Relaxed structures: GeSb2Te4

A uniaxial stress strained GeSb2Te4 along [11-20]. Positive strain is tensile. The atoms and the rest of the lattice relaxed, so that the only stress is the imposed one.

GeSb2Te4 (R3m), relaxed in rVV10 (our DFT code):
{"group": "R3m", "cell": {"a": 4.32, "c": 43.203}, "sites": [["Ge", "3a", 0, 0, 0.0056], ["Sb", "3a", 0, 0, 0.2459], ["Sb", "3a", 0, 0, 0.4845], ["Te", "3a", 0, 0, 0.1109], ["Te", "3a", 0, 0, 0.3722], ["Te", "3a", 0, 0, 0.6202], ["Te", "3a", 0, 0, 0.8659]]}

GeSb2Te4 (R3m), +1% uniaxial strain along [11-20], relaxed in rVV10 (our DFT code):
{"group": "Cm", "cell": {"a": 7.462, "b": 4.363, "c": 14.569, "beta": 99.77}, "sites": [["Ge", "2a", 0.0087, 0, 0.0168], ["Sb", "2a", 0.2464, 0, 0.7377], ["Sb", "2a", 0.4816, 0, 0.4535], ["Te", "2a", 0.1071, 0, 0.3329], ["Te", "2a", 0.1213, 0.5, 0.8603], ["Te", "2a", 0.3645, 0.5, 0.5978], ["Te", "2a", 0.3756, 0, 0.1164]]}

GeSb2Te4 (R3m), +1% uniaxial strain along [11-20], relaxed in r2SCAN+rVV10 (our DFT code):
{"group": "Cm", "cell": {"a": 7.295, "b": 4.265, "c": 14.442, "beta": 99.53}, "sites": [["Ge", "2a", 0.4939, 0.5, 0.9883], ["Sb", "2a", 0.0164, 0.5, 0.5426], ["Sb", "2a", 0.2532, 0.5, 0.2612], ["Te", "2a", 0.1279, 0.5, 0.8901], ["Te", "2a", 0.1344, 0, 0.4006], ["Te", "2a", 0.3788, 0, 0.139], ["Te", "2a", 0.3902, 0.5, 0.6628]]}

GeSb2Te4 (R3m), +2% uniaxial strain along [11-20], relaxed in rVV10 (our DFT code):
{"group": "Cm", "cell": {"a": 7.443, "b": 4.406, "c": 14.524, "beta": 99.75}, "sites": [["Ge", "2a", 0.0118, 0, 0.0168], ["Sb", "2a", 0.2469, 0, 0.7376], ["Sb", "2a", 0.4786, 0, 0.4535], ["Te", "2a", 0.1029, 0, 0.3331], ["Te", "2a", 0.1226, 0.5, 0.8601], ["Te", "2a", 0.363, 0.5, 0.5978], ["Te", "2a", 0.3792, 0, 0.1163]]}

GeSb2Te4 (R3m), +2% uniaxial strain along [11-20], relaxed in r2SCAN+rVV10 (our DFT code):
{"group": "Cm", "cell": {"a": 7.275, "b": 4.307, "c": 14.392, "beta": 99.4}, "sites": [["Ge", "2a", 0.4916, 0.5, 0.9882], ["Sb", "2a", 0.0187, 0.5, 0.5426], ["Sb", "2a", 0.2526, 0.5, 0.2612], ["Te", "2a", 0.1255, 0.5, 0.8901], ["Te", "2a", 0.1355, 0, 0.4006], ["Te", "2a", 0.3778, 0, 0.1392], ["Te", "2a", 0.3932, 0.5, 0.6627]]}

GeSb2Te4 (R3m), +3% uniaxial strain along [11-20], relaxed in rVV10 (our DFT code):
{"group": "Cm", "cell": {"a": 7.421, "b": 4.449, "c": 14.504, "beta": 100.19}, "sites": [["Ge", "2a", 0.4809, 0.5, 0.9831], ["Sb", "2a", 0.0281, 0.5, 0.5465], ["Sb", "2a", 0.2522, 0.5, 0.2624], ["Te", "2a", 0.1114, 0.5, 0.8838], ["Te", "2a", 0.1406, 0, 0.4021], ["Te", "2a", 0.3738, 0, 0.1401], ["Te", "2a", 0.4078, 0.5, 0.6667]]}

GeSb2Te4 (R3m), +3% uniaxial strain along [11-20], relaxed in r2SCAN+rVV10 (our DFT code):
{"group": "Cm", "cell": {"a": 7.257, "b": 4.349, "c": 14.347, "beta": 99.34}, "sites": [["Ge", "2a", 0.0113, 0, 0.0119], ["Sb", "2a", 0.248, 0, 0.7387], ["Sb", "2a", 0.4784, 0, 0.4574], ["Te", "2a", 0.1031, 0, 0.3375], ["Te", "2a", 0.1234, 0.5, 0.8606], ["Te", "2a", 0.3632, 0.5, 0.5994], ["Te", "2a", 0.3776, 0, 0.1099]]}

GeSb2Te4 (R3m), +3% uniaxial strain along [11-20], relaxed in LDA (CP2K):
{"group": "Cm", "cell": {"a": 7.209, "b": 4.319, "c": 13.972, "beta": 99.51}, "sites": [["Ge", "2a", 0.4899, 0.5, 0.9877], ["Sb", "2a", 0.0214, 0.5, 0.5457], ["Sb", "2a", 0.2518, 0.5, 0.2601], ["Te", "2a", 0.1224, 0.5, 0.8861], ["Te", "2a", 0.1365, 0, 0.4013], ["Te", "2a", 0.375, 0, 0.1343], ["Te", "2a", 0.3979, 0.5, 0.6694]]}

GeSb2Te4 (R3m), +3% uniaxial strain along [11-20], other dimensions held, relaxed in rVV10 (our DFT code):
{"group": "Cm", "cell": {"a": 7.482, "b": 4.449, "c": 14.616, "beta": 99.82}, "sites": [["Ge", "2a", 0.0133, 0, 0.0167], ["Sb", "2a", 0.2468, 0, 0.737], ["Sb", "2a", 0.4778, 0, 0.4547], ["Te", "2a", 0.1016, 0, 0.3357], ["Te", "2a", 0.1226, 0.5, 0.8581], ["Te", "2a", 0.3624, 0.5, 0.5981], ["Te", "2a", 0.3806, 0, 0.1149]]}

GeSb2Te4 (R3m), +3% uniaxial strain along [11-20], other dimensions held, relaxed in r2SCAN+rVV10 (our DFT code):
{"group": "Cm", "cell": {"a": 7.314, "b": 4.349, "c": 14.493, "beta": 99.68}, "sites": [["Ge", "2a", 0.0114, 0, 0.0111], ["Sb", "2a", 0.2477, 0, 0.7382], ["Sb", "2a", 0.4786, 0, 0.4591], ["Te", "2a", 0.1029, 0, 0.3404], ["Te", "2a", 0.1233, 0.5, 0.8587], ["Te", "2a", 0.3631, 0.5, 0.5999], ["Te", "2a", 0.3781, 0, 0.1079]]}
